Relaxed structures: MgGeO3

Biaxial strain was applied to MgGeO3 in the (11-20) plane. Positive strain is tensile. Indices refer to the conventional cell of the ordered crystal (R32). The atoms and the rest of the lattice relaxed, so that the only stress is the imposed one.

MgGeO3 (R32), -1.6% biaxial strain in the (11-20) plane, relaxed in r2SCAN (VASP):
{"group": "C2", "cell": {"a": 8.507, "b": 5.048, "c": 5.217, "beta": 122.93}, "sites": [["Ge", "4c", 0.1001, 0.5002, 0.8012], ["Mg", "4c", 0.1048, 0.9978, 0.3204], ["O", "2a", 0, 0.3286, 0], ["O", "2b", 0, 0.2194, 0.5], ["O", "4c", 0.143, 0.6417, 0.4998], ["O", "4c", 0.1631, 0.8363, 0.9981]]}

MgGeO3 (R32), -1.6% biaxial strain in the (11-20) plane, relaxed in PBE (VASP):
{"group": "C2", "cell": {"a": 8.625, "b": 5.118, "c": 5.283, "beta": 122.97}, "sites": [["Ge", "4c", 0.1002, 0.5001, 0.8015], ["Mg", "4c", 0.1056, 0.9976, 0.3227], ["O", "2a", 0, 0.328, 0], ["O", "2b", 0, 0.2193, 0.5], ["O", "4c", 0.143, 0.6416, 0.4998], ["O", "4c", 0.1626, 0.8371, 0.998]]}

MgGeO3 (R32), -0.8% biaxial strain in the (11-20) plane, relaxed in r2SCAN (VASP):
{"group": "C2", "cell": {"a": 8.576, "b": 5.019, "c": 5.259, "beta": 122.93}, "sites": [["Ge", "4c", 0.1, 0.5001, 0.8003], ["Mg", "4c", 0.1055, 0.9989, 0.3196], ["O", "2a", 0, 0.3288, 0], ["O", "2b", 0, 0.2179, 0.5], ["O", "4c", 0.1424, 0.6417, 0.4999], ["O", "4c", 0.1638, 0.8359, 0.999]]}

MgGeO3 (R32), -0.8% biaxial strain in the (11-20) plane, relaxed in PBE (VASP):
{"group": "C2", "cell": {"a": 8.696, "b": 5.089, "c": 5.326, "beta": 122.97}, "sites": [["Ge", "4c", 0.1001, 0.5, 0.8006], ["Mg", "4c", 0.1063, 0.9988, 0.3219], ["O", "2a", 0, 0.3279, 0], ["O", "2b", 0, 0.2179, 0.5], ["O", "4c", 0.1424, 0.6416, 0.4999], ["O", "4c", 0.1632, 0.8367, 0.999]]}

MgGeO3 (R32), +0.8% biaxial strain in the (11-20) plane, relaxed in r2SCAN (VASP):
{"group": "C2", "cell": {"a": 8.714, "b": 4.964, "c": 5.344, "beta": 122.93}, "sites": [["Ge", "4c", 0.0997, 0.4999, 0.7986], ["Mg", "4c", 0.1072, 0.0012, 0.3184], ["O", "2a", 0, 0.329, 0], ["O", "2b", 0, 0.2151, 0.5], ["O", "4c", 0.1411, 0.6418, 0.5], ["O", "4c", 0.1652, 0.8351, 0.001]]}

MgGeO3 (R32), +0.8% biaxial strain in the (11-20) plane, relaxed in PBE (VASP):
{"group": "C2", "cell": {"a": 8.836, "b": 5.033, "c": 5.412, "beta": 122.97}, "sites": [["Ge", "4c", 0.0998, 0.5, 0.7988], ["Mg", "4c", 0.1079, 0.0013, 0.3207], ["O", "2a", 0, 0.3276, 0], ["O", "2b", 0, 0.2151, 0.5], ["O", "4c", 0.1411, 0.6419, 0.5], ["O", "4c", 0.1646, 0.8355, 0.001]]}

MgGeO3 (R32), +1.6% biaxial strain in the (11-20) plane, relaxed in r2SCAN (VASP):
{"group": "C2", "cell": {"a": 8.783, "b": 4.936, "c": 5.386, "beta": 122.93}, "sites": [["Ge", "4c", 0.0995, 0.4998, 0.7977], ["Mg", "4c", 0.1081, 0.0024, 0.318], ["O", "2a", 0, 0.3289, 0], ["O", "2b", 0, 0.2137, 0.5], ["O", "4c", 0.1404, 0.6419, 0.5], ["O", "4c", 0.166, 0.8345, 0.002]]}

MgGeO3 (R32), +1.6% biaxial strain in the (11-20) plane, relaxed in PBE (VASP):
{"group": "C2", "cell": {"a": 8.906, "b": 5.006, "c": 5.455, "beta": 122.97}, "sites": [["Ge", "4c", 0.0997, 0.5, 0.798], ["Mg", "4c", 0.1088, 0.0026, 0.3202], ["O", "2a", 0, 0.3273, 0], ["O", "2b", 0, 0.2138, 0.5], ["O", "4c", 0.1405, 0.642, 0.5], ["O", "4c", 0.1654, 0.8349, 0.0021]]}

MgGeO3 (R32), +1.6% biaxial strain in the (11-20) plane, other dimensions held, relaxed in r2SCAN (VASP):
{"group": "C2", "cell": {"a": 8.783, "b": 4.991, "c": 5.386, "beta": 122.93}, "sites": [["Ge", "4c", 0.0995, 0.5, 0.7981], ["Mg", "4c", 0.1077, 0.0015, 0.3193], ["O", "2a", 0, 0.3297, 0], ["O", "2b", 0, 0.2159, 0.5], ["O", "4c", 0.1405, 0.6414, 0.5], ["O", "4c", 0.1659, 0.8343, 0.0012]]}

MgGeO3 (R32), +1.6% biaxial strain in the (11-20) plane, other dimensions held, relaxed in PBE (VASP):
{"group": "C2", "cell": {"a": 8.906, "b": 5.061, "c": 5.455, "beta": 122.97}, "sites": [["Ge", "4c", 0.0997, 0.5, 0.7983], ["Mg", "4c", 0.1084, 0.0016, 0.3215], ["O", "2a", 0, 0.3281, 0], ["O", "2b", 0, 0.2159, 0.5], ["O", "4c", 0.1406, 0.6416, 0.4999], ["O", "4c", 0.1652, 0.8348, 0.0013]]}
